Computed properties of Ba2SrNb3O9 (Cmmm)

Ba2SrNb3O9 was built from Ba2SrTi3O9 (Cm; itself made from BaTiO3 by substitution) by replacing Ti by Nb.

How was it computed?
VASP relaxed the cell in PBEsol, with PBE PAW potentials (O, Sr_sv, Nb_sv, Ba_sv_GW), a 520 eV cutoff, Gaussian smearing of 0.1 eV. A copy was also relaxed with the machine-learned potential SevenNet-l3i5.

Computing times, on virtual CPUs of a shared Intel Xeon server
Method | k-points | One run
PBEsol (VASP) | 6×6×8 | 3.3 min on 12 CPUs
SCAN (VASP) | 6×6×8 | 14 min on 6 CPUs
SevenNet-l3i5 | n/a | 1.1 s on 1 CPU
One run is the wall time to compute the 15-atom cell from scratch, at fixed geometry with those k-points, plus any analysis of its bands, orbitals and charges, which differs between methods.

The density of states is a broadened average over interpolated bands, and can be 20% or more from the value at the Fermi level itself.

Where are the atoms?
data_Ba2SrNb3O9
_symmetry_space_group_name_H-M 'Cmmm'
_symmetry_Int_Tables_number 65
_cell_length_a 5.742
_cell_length_b 17.21
_cell_length_c 4.043
_cell_angle_alpha 90
_cell_angle_beta 90
_cell_angle_gamma 90
loop_
_atom_site_label
_atom_site_fract_x
_atom_site_fract_y
_atom_site_fract_z
O1 0 0.3356 0.5
O2 0.25 0.25 0
O3 0.2533 0.0818 0
O4 0 0 0.5
Nb1 0 0.3343 0
Nb2 0 0 0
Sr1 0 0.5 0.5
Ba1 0 0.1666 0.5

What does the calculation predict?
Property | PBEsol | SevenNet-l3i5
Formation energy (eV/atom) | −3.002 | −2.763
Volume per atom (Å³) | 13.32 | 14.13
Bulk modulus (GPa) | n/a | 168
Density of states within 0.4 eV of E_F (states/eV per atom) | 0.24 | n/a

It has no band gap in PBEsol, and the states at the Fermi level are mainly Nb d.

What is known of its stability?
At 0 K, SevenNet-l3i5 finds no imaginary vibration in a supercell of 60 atoms.